Relaxed structures: HfZr3O8

Hydrostatic pressure was applied to HfZr3O8. The atoms and the lattice relaxed at each pressure.

HfZr3O8 (Cmmm), at 2 GPa, relaxed in PBEsol (VASP):
{"group": "Cmmm", "cell": {"a": 7.131, "b": 10.085, "c": 3.566}, "sites": [["Hf", "2a", 0, 0, 0], ["O", "4j", 0, 0.1237, 0.5], ["O", "4j", 0, 0.3747, 0.5], ["O", "8p", 0.2484, 0.1245, 0], ["Zr", "2b", 0, 0.5, 0], ["Zr", "4f", 0.25, 0.25, 0.5]]}

HfZr3O8 (Cmmm), at 4 GPa, relaxed in PBEsol (VASP):
{"group": "Cmmm", "cell": {"a": 7.114, "b": 10.061, "c": 3.557}, "sites": [["Hf", "2a", 0, 0, 0], ["O", "4j", 0, 0.1237, 0.5], ["O", "4j", 0, 0.3747, 0.5], ["O", "8p", 0.2484, 0.1245, 0], ["Zr", "2b", 0, 0.5, 0], ["Zr", "4f", 0.25, 0.25, 0.5]]}

HfZr3O8 (Cmmm), at 6 GPa, relaxed in PBEsol (VASP):
{"group": "Cmmm", "cell": {"a": 7.097, "b": 10.037, "c": 3.548}, "sites": [["Hf", "2a", 0, 0, 0], ["O", "4j", 0, 0.1237, 0.5], ["O", "4j", 0, 0.3748, 0.5], ["O", "8p", 0.2484, 0.1245, 0], ["Zr", "2b", 0, 0.5, 0], ["Zr", "4f", 0.25, 0.25, 0.5]]}
